Relaxed structures: Co2BiSbO6

In Co2BiSbO6, the spins of the Co atoms were started parallel, alternating in sign from one plane of Co to the next, or absent. Indices refer to the conventional cell of the ordered crystal (R-3). The atoms, the lattice and the sizes of the moments relaxed in each state.

Co2BiSbO6 (R-3), spins ferromagnetic, relaxed in r2SCAN (VASP):
{"group": "R-3", "cell": {"a": 5.28, "c": 16.284}, "sites": [["Bi", "3a", 0, 0, 0], ["Co", "6c", 0, 0, 0.1822], ["O", "18f", 0.0065, 0.6504, 0.2327], ["Sb", "3b", 0, 0, 0.5]]}

Co2BiSbO6 (R-3), spins ferromagnetic, relaxed in PBEsol (VASP):
{"group": "R-3", "cell": {"a": 5.262, "c": 16.305}, "sites": [["Bi", "3b", 0, 0, 0.5], ["Co", "6c", 0, 0, 0.3193], ["O", "18f", 0.0028, 0.35, 0.7327], ["Sb", "3a", 0, 0, 0]]}

Co2BiSbO6 (R-3), no spin, relaxed in r2SCAN (VASP):
{"group": "R-3", "cell": {"a": 5.147, "c": 17.36}, "sites": [["Bi", "3b", 0, 0, 0.5], ["Co", "6c", 0, 0, 0.3281], ["O", "18f", 0.0031, 0.3211, 0.3919], ["Sb", "3a", 0, 0, 0]]}

Co2BiSbO6 (R-3), no spin, relaxed in PBEsol (VASP):
{"group": "R-3", "cell": {"a": 5.187, "c": 16.923}, "sites": [["Bi", "3b", 0, 0, 0.5], ["Co", "6c", 0, 0, 0.3284], ["O", "18f", 0.0093, 0.3547, 0.0592], ["Sb", "3a", 0, 0, 0]]}

Co2BiSbO6 (R-3), no spin, relaxed in BEEF-vdW (VASP):
{"group": "R-3", "cell": {"a": 5.278, "c": 17.157}, "sites": [["Bi", "3b", 0, 0, 0.5], ["Co", "6c", 0, 0, 0.3274], ["O", "18f", 0.0063, 0.3218, 0.3933], ["Sb", "3a", 0, 0, 0]]}
